Relaxed structures: MgHgSeTe

In MgHgSeTe, one Te atom in 8 (next to 3 Hg and 1 Mg) was replaced by Sb or I. All runs used one cell of 32 atoms, in which the atoms and the lattice relaxed.

MgHgSeTe (R3m), relaxed in r2SCAN (VASP):
{"group": "R3m", "cell": {"a": 4.46, "c": 43.633}, "sites": [["Hg", "3a", 0, 0, 0.2486], ["Hg", "3a", 0, 0, 0.9958], ["Mg", "3a", 0, 0, 0.5052], ["Mg", "3a", 0, 0, 0.7515], ["Se", "3a", 0, 0, 0.1865], ["Se", "3a", 0, 0, 0.9345], ["Te", "3a", 0, 0, 0.4408], ["Te", "3a", 0, 0, 0.6872]]}

Sb substituting for Te (next to 3 Hg and 1 Mg) in MgHgSeTe (R3m), 1 in 8, spin-polarized, relaxed in r2SCAN (VASP):
{"group": "R3m", "cell": {"a": 8.867, "c": 43.913}, "sites": [["Hg", "3a", 0, 0, 0.7505], ["Hg", "3a", 0, 0, 0.9954], ["Hg", "9b", 0.0147, 0.5073, 0.7521], ["Hg", "9b", 0.0315, 0.5158, 0.0071], ["Mg", "3a", 0, 0, 0.2444], ["Mg", "3a", 0, 0, 0.4943], ["Mg", "9b", 0.0028, 0.5014, 0.495], ["Mg", "9b", 0.0039, 0.5019, 0.2499], ["Sb", "3a", 0, 0, 0.3087], ["Se", "3a", 0, 0, 0.0612], ["Se", "3a", 0, 0, 0.8128], ["Se", "9b", 0.0017, 0.5009, 0.8136], ["Se", "9b", 0.0026, 0.5013, 0.0671], ["Te", "3a", 0, 0, 0.5585], ["Te", "9b", 0.0065, 0.5033, 0.5591], ["Te", "9b", 0.0162, 0.5081, 0.3142]]}

Sb substituting for Te (next to 3 Hg and 1 Mg) in MgHgSeTe (R3m), 1 in 8, spin-polarized, relaxed in PBEsol (VASP):
{"group": "R3m", "cell": {"a": 8.822, "c": 43.688}, "sites": [["Hg", "3a", 0, 0, 0.2505], ["Hg", "3a", 0, 0, 0.4995], ["Hg", "9b", 0.0086, 0.5043, 0.2517], ["Hg", "9b", 0.0272, 0.5136, 0.5065], ["Mg", "3a", 0, 0, 0.7444], ["Mg", "3a", 0, 0, 0.9943], ["Mg", "9b", 0.0023, 0.5012, 0.9946], ["Mg", "9b", 0.003, 0.5015, 0.7502], ["Sb", "3a", 0, 0, 0.8088], ["Se", "3a", 0, 0, 0.3123], ["Se", "3a", 0, 0, 0.5626], ["Se", "9b", 0.0012, 0.5006, 0.3132], ["Se", "9b", 0.0018, 0.5009, 0.5665], ["Te", "3a", 0, 0, 0.0587], ["Te", "9b", 0.0072, 0.5036, 0.0588], ["Te", "9b", 0.0127, 0.5063, 0.8147]]}

I substituting for Te (next to 3 Hg and 1 Mg) in MgHgSeTe (R3m), 1 in 8, relaxed in r2SCAN (VASP):
{"group": "R3m", "cell": {"a": 8.954, "c": 44.014}, "sites": [["Hg", "3a", 0, 0, 0.4915], ["Hg", "3a", 0, 0, 0.7482], ["Hg", "9b", 0.0013, 0.5007, 0.7488], ["Hg", "9b", 0.045, 0.5225, 0.4931], ["I", "3a", 0, 0, 0.1888], ["Mg", "3a", 0, 0, 0.0056], ["Mg", "3a", 0, 0, 0.2525], ["Mg", "9b", 0.0008, 0.5004, 0.0057], ["Mg", "9b", 0.1668, 0.3335, 0.5864], ["Se", "3a", 0, 0, 0.4327], ["Se", "3a", 0, 0, 0.6861], ["Se", "9b", 0.0005, 0.5003, 0.6862], ["Se", "9b", 0.1671, 0.3342, 0.7677], ["Te", "3a", 0, 0, 0.9411], ["Te", "9b", 0.0007, 0.5003, 0.9412], ["Te", "9b", 0.0105, 0.5052, 0.1888]]}

I substituting for Te (next to 3 Hg and 1 Mg) in MgHgSeTe (R3m), 1 in 8, relaxed in PBEsol (VASP):
{"group": "R3m", "cell": {"a": 8.909, "c": 43.674}, "sites": [["Hg", "3a", 0, 0, 0.2485], ["Hg", "3a", 0, 0, 0.9914], ["Hg", "9b", 0.0016, 0.5008, 0.2489], ["Hg", "9b", 0.0408, 0.5204, 0.9934], ["I", "3a", 0, 0, 0.6874], ["Mg", "3a", 0, 0, 0.5059], ["Mg", "3a", 0, 0, 0.7518], ["Mg", "9b", 0.0008, 0.5004, 0.506], ["Mg", "9b", 0.1667, 0.3334, 0.0861], ["Se", "3a", 0, 0, 0.1865], ["Se", "3a", 0, 0, 0.9324], ["Se", "9b", 0.0005, 0.5003, 0.1866], ["Se", "9b", 0.1671, 0.3341, 0.2677], ["Te", "3a", 0, 0, 0.4413], ["Te", "9b", 0.0013, 0.5006, 0.4412], ["Te", "9b", 0.0109, 0.5055, 0.6883]]}
